Relaxed structures: Ca2Cu3PdGe2P2

Biaxial strain was applied to Ca2Cu3PdGe2P2 in the (001) plane. Positive strain is tensile. Indices refer to the conventional cell of the ordered crystal (C2). On the tetragonal axes of the simpler crystal in which Pd and Cu aren't told apart, (001) is of the type {110}. The atoms and the rest of the lattice relaxed, so that the only stress is the imposed one.

Ca2Cu3PdGe2P2 (C2), +0.8% biaxial strain in the (001) plane, relaxed in r2SCAN (VASP):
{"group": "C2", "cell": {"a": 5.785, "b": 10.17, "c": 5.708, "beta": 90.48}, "sites": [["Ca", "4c", 0.2488, 0.7487, 0.7531], ["Cu", "2a", 0, 0.5042, 0], ["Cu", "2b", 0, 0.0064, 0.5], ["Cu", "2b", 0, 0.5071, 0.5], ["Ge", "4c", 0.2477, 0.369, 0.7439], ["P", "4c", 0.2454, 0.6342, 0.2562], ["Pd", "2a", 0, 0.0072, 0]]}

Ca2Cu3PdGe2P2 (C2), +0.8% biaxial strain in the (001) plane, relaxed in PBEsol (VASP):
{"group": "C2", "cell": {"a": 5.74, "b": 10.106, "c": 5.66, "beta": 90.43}, "sites": [["Ca", "4c", 0.2485, 0.7488, 0.7527], ["Cu", "2a", 0, 0.5054, 0], ["Cu", "2b", 0, 0.0072, 0.5], ["Cu", "2b", 0, 0.5078, 0.5], ["Ge", "4c", 0.2474, 0.3686, 0.7442], ["P", "4c", 0.2455, 0.6328, 0.2556], ["Pd", "2a", 0, 0.0081, 0]]}

Ca2Cu3PdGe2P2 (C2), +1.6% biaxial strain in the (001) plane, relaxed in r2SCAN (VASP):
{"group": "C2", "cell": {"a": 5.831, "b": 10.251, "c": 5.667, "beta": 90.49}, "sites": [["Ca", "4c", 0.2487, 0.7484, 0.7533], ["Cu", "2a", 0, 0.5043, 0], ["Cu", "2b", 0, 0.0064, 0.5], ["Cu", "2b", 0, 0.5071, 0.5], ["Ge", "4c", 0.2479, 0.3691, 0.7443], ["P", "4c", 0.2456, 0.6345, 0.256], ["Pd", "2a", 0, 0.0071, 0]]}

Ca2Cu3PdGe2P2 (C2), +1.6% biaxial strain in the (001) plane, relaxed in PBEsol (VASP):
{"group": "C2", "cell": {"a": 5.785, "b": 10.187, "c": 5.619, "beta": 90.45}, "sites": [["Ca", "4c", 0.2485, 0.7484, 0.7529], ["Cu", "2a", 0, 0.5054, 0], ["Cu", "2b", 0, 0.0072, 0.5], ["Cu", "2b", 0, 0.5079, 0.5], ["Ge", "4c", 0.2475, 0.3686, 0.7445], ["P", "4c", 0.2457, 0.6331, 0.2554], ["Pd", "2a", 0, 0.008, 0]]}

Ca2Cu3PdGe2P2 (C2), +2.4% biaxial strain in the (001) plane, relaxed in r2SCAN (VASP):
{"group": "C2", "cell": {"a": 5.877, "b": 10.332, "c": 5.631, "beta": 90.51}, "sites": [["Ca", "4c", 0.2486, 0.7479, 0.7534], ["Cu", "2a", 0, 0.5043, 0], ["Cu", "2b", 0, 0.0063, 0.5], ["Cu", "2b", 0, 0.5072, 0.5], ["Ge", "4c", 0.248, 0.3693, 0.7446], ["P", "4c", 0.2458, 0.6348, 0.2558], ["Pd", "2a", 0, 0.007, 0]]}

Ca2Cu3PdGe2P2 (C2), +2.4% biaxial strain in the (001) plane, relaxed in PBEsol (VASP):
{"group": "C2", "cell": {"a": 5.831, "b": 10.267, "c": 5.581, "beta": 90.47}, "sites": [["Ca", "4c", 0.2484, 0.7479, 0.7531], ["Cu", "2a", 0, 0.5055, 0], ["Cu", "2b", 0, 0.0073, 0.5], ["Cu", "2b", 0, 0.5081, 0.5], ["Ge", "4c", 0.2476, 0.3688, 0.7447], ["P", "4c", 0.2459, 0.6333, 0.2552], ["Pd", "2a", 0, 0.0079, 0]]}

Ca2Cu3PdGe2P2 (C2), +2.4% biaxial strain in the (001) plane, other dimensions held, relaxed in r2SCAN (VASP):
{"group": "C2", "cell": {"a": 5.877, "b": 10.332, "c": 5.751, "beta": 90.46}, "sites": [["Ca", "4c", 0.2488, 0.7484, 0.7531], ["Cu", "2a", 0, 0.5043, 0], ["Cu", "2b", 0, 0.0062, 0.5], ["Cu", "2b", 0, 0.5068, 0.5], ["Ge", "4c", 0.2484, 0.3699, 0.7448], ["P", "4c", 0.2458, 0.634, 0.2558], ["Pd", "2a", 0, 0.0069, 0]]}

Ca2Cu3PdGe2P2 (C2), +2.4% biaxial strain in the (001) plane, other dimensions held, relaxed in PBEsol (VASP):
{"group": "C2", "cell": {"a": 5.831, "b": 10.267, "c": 5.705, "beta": 90.42}, "sites": [["Ca", "4c", 0.2486, 0.7484, 0.7527], ["Cu", "2a", 0, 0.5054, 0], ["Cu", "2b", 0, 0.0073, 0.5], ["Cu", "2b", 0, 0.5077, 0.5], ["Ge", "4c", 0.2481, 0.3694, 0.7449], ["P", "4c", 0.2459, 0.6323, 0.2552], ["Pd", "2a", 0, 0.008, 0]]}
